Crystal record: MgSc3Pd2 (P4/mmm)

The starting structure is a calculated one from the Alexandria database (agm002161246).

Our DFT code relaxed the cell in r2SCAN, with our DFT code's soft PAW datasets, plane waves to 500 eV, Gaussian smearing of 0.1 eV. A copy was also relaxed with the hybrid HSE06 (our DFT code), PBEsol (our DFT code) and the machine-learned potential PET-MAD-S 1.6.

Computing times, on virtual CPUs of a shared AMD EPYC server
Method | k-points | One run
r2SCAN (our DFT code) | 11×11×4 | 44 s on 1 CPU
r2SCAN (VASP) | 11×11×4 | not given
PBEsol (our DFT code) | 11×11×4 | 29 s on 1 CPU
r2SCAN+SOC (our DFT code) | 11×11×4 | 61 s on 2 CPUs
MS1 (VASP) | 11×11×4 | not given
HISS (our DFT code) | 9×9×3 | 35 s on 4 CPUs
HSE06 (our DFT code) | 9×9×3 | 48 s on 4 CPUs
PET-MAD-S 1.6 | n/a | under 1 s on 1 CPU
One run is the wall time to compute the 6-atom cell from scratch, at fixed geometry with those k-points, plus any analysis of its bands, orbitals and charges, which differs between methods.

HSE06 tends to make a metal's bands too wide and its moments too large, so a GGA is often nearer to measurement. The density of states is a broadened average over interpolated bands, and can be 20% or more from the value at the Fermi level itself.

The crystal is tetragonal (P4/mmm). Its primitive cell in POSCAR format:
MgSc3Pd2
1.0
3.3746 0 0
0 3.3746 0
0 0 10.2881
Mg Sc Pd
1 3 2
Direct
0.5 0.5 0.5
0 0 0
0 0 0.3063
0 0 0.6937
0.5 0.5 0.1576
0.5 0.5 0.8424

Property | Method and value
Formation energy (eV/atom) | r2SCAN gives −0.633, HSE06 gives −0.728, PBEsol gives −0.603, PET-MAD-S 1.6 gives −0.628
Volume per atom (Å³) | r2SCAN gives 19.53, HSE06 gives 19.65, PBEsol gives 18.98, PET-MAD-S 1.6 gives 19.63
Bulk modulus (GPa) | HSE06 gives 79, PBEsol gives 80, PET-MAD-S 1.6 gives 66
Density of states at E_F (states/eV per atom) | r2SCAN gives 0.71, HSE06 gives 0.49, PBEsol gives 0.84
Shear modulus (GPa) | HSE06 gives 42, PBEsol gives 38, PET-MAD-S 1.6 gives 28
Debye temperature from elasticity (K) | HSE06 gives 349, PBEsol gives 328, PET-MAD-S 1.6 gives 285
Highest phonon at Γ (cm⁻¹) | r2SCAN gives 286, PBEsol gives 286, PET-MAD-S 1.6 gives 265

It has no band gap in r2SCAN. It has none in HISS or HSE06 either.

At 0 K, r2SCAN finds no imaginary vibration at the zone centre.